Relaxed structures: K4PtNi

A uniaxial stress strained K4PtNi along [1-100]. Positive strain is tensile. Indices refer to the conventional cell of the ordered crystal (R-3m). On the cubic axes of the simpler crystal in which Ni and Pt aren't told apart, [1-100] is of the type <211>. The atoms and the rest of the lattice relaxed, so that the only stress is the imposed one.

K4PtNi (R-3m), spin-polarized, relaxed in PBEsol (VASP):
{"group": "R-3m", "cell": {"a": 5.326, "c": 26.335}, "sites": [["K", "6c", 0, 0, 0.122], ["K", "6c", 0, 0, 0.3722], ["Ni", "3b", 0, 0, 0.5], ["Pt", "3a", 0, 0, 0]]}

K4PtNi (R-3m), -1% uniaxial strain along [1-100], spin-polarized, relaxed in PBEsol (VASP):
{"group": "C2/m", "cell": {"a": 9.132, "b": 5.342, "c": 9.335, "beta": 109.25}, "sites": [["K", "4i", 0.1209, 0, 0.3653], ["K", "4i", 0.1266, 0.5, 0.8827], ["Ni", "2d", 0, 0.5, 0.5], ["Pt", "2a", 0, 0, 0]]}

K4PtNi (R-3m), +1% uniaxial strain along [1-100], spin-polarized, relaxed in PBEsol (VASP):
{"group": "C2/m", "cell": {"a": 9.317, "b": 5.311, "c": 9.267, "beta": 109.37}, "sites": [["K", "4i", 0.1228, 0, 0.3664], ["K", "4i", 0.1288, 0.5, 0.884], ["Ni", "2d", 0, 0.5, 0.5], ["Pt", "2a", 0, 0, 0]]}

K4PtNi (R-3m), +2% uniaxial strain along [1-100], spin-polarized, relaxed in PBEsol (VASP):
{"group": "C2/m", "cell": {"a": 9.409, "b": 5.298, "c": 9.235, "beta": 109.41}, "sites": [["K", "4i", 0.1236, 0, 0.3669], ["K", "4i", 0.1295, 0.5, 0.8845], ["Ni", "2d", 0, 0.5, 0.5], ["Pt", "2a", 0, 0, 0]]}

K4PtNi (R-3m), +2% uniaxial strain along [1-100], other dimensions held, spin-polarized, relaxed in PBEsol (VASP):
{"group": "C2/m", "cell": {"a": 9.409, "b": 5.326, "c": 9.32, "beta": 109.66}, "sites": [["K", "4i", 0.1229, 0, 0.366], ["K", "4i", 0.129, 0.5, 0.8847], ["Ni", "2d", 0, 0.5, 0.5], ["Pt", "2a", 0, 0, 0]]}
